Relaxed structures: YPtZn

Films of YPtZn with (110) faces were cut to different thicknesses. Each has the bulk's composition, and bare surfaces. The in-plane lattice was held at the bulk's, and all atoms relaxed.

The (110) surface of YPtZn (I4mm), 5.0 Å film, relaxed in PBEsol (VASP):
6
Lattice="4.9677 0 0 -2.4839 4.5228 0 0 0 15.4838" pbc="T T F"
Y 2.484 0.071 6.284
Zn 2.484 3.024 6.712
Pt 0 1.427 6.766
Pt 2.484 1.427 8.718
Zn 0 3.024 8.772
Y 0 0.071 9.2

The (110) surface of YPtZn (I4mm), 7.5 Å film, relaxed in PBEsol (VASP):
9
Lattice="4.9677 0 0 -2.4839 4.5228 0 0 0 17.9676" pbc="T T F"
Y 2.484 0.048 6.357
Zn 2.484 2.875 6.595
Pt 0 1.701 6.752
Y 0 0.014 8.984
Pt 2.484 1.344 8.984
Zn 0 2.965 8.984
Pt 0 1.701 11.215
Zn 2.484 2.875 11.373
Y 2.484 0.048 11.611

The (110) surface of YPtZn (I4mm), 9.9 Å film, relaxed in PBEsol (VASP):
12
Lattice="4.9677 0 0 -2.4839 4.5228 0 0 0 20.4514" pbc="T T F"
Y 2.484 0.063 6.352
Zn 2.484 2.907 6.554
Pt 0 1.699 6.741
Pt 2.484 1.454 8.895
Y 0 0.025 8.985
Zn 0 2.898 9.003
Zn 2.484 2.898 11.448
Y 2.484 0.025 11.466
Pt 0 1.454 11.556
Pt 2.484 1.699 13.71
Zn 0 2.907 13.897
Y 0 0.063 14.099

The (110) surface of YPtZn (I4mm), 12.4 Å film, relaxed in PBEsol (VASP):
15
Lattice="4.9677 0 0 -2.4839 4.5228 0 0 0 22.9352" pbc="T T F"
Y 2.484 0.049 6.352
Zn 2.484 2.896 6.541
Pt 0 1.687 6.746
Pt 2.484 1.428 8.865
Y 0 0.019 8.993
Zn 0 2.906 9.006
Y 2.484 0.088 11.468
Pt 0 1.675 11.468
Zn 2.484 2.883 11.468
Y 0 0.019 13.942
Zn 0 2.906 13.929
Pt 2.484 1.428 14.071
Pt 0 1.687 16.189
Zn 2.484 2.896 16.394
Y 2.484 0.049 16.584
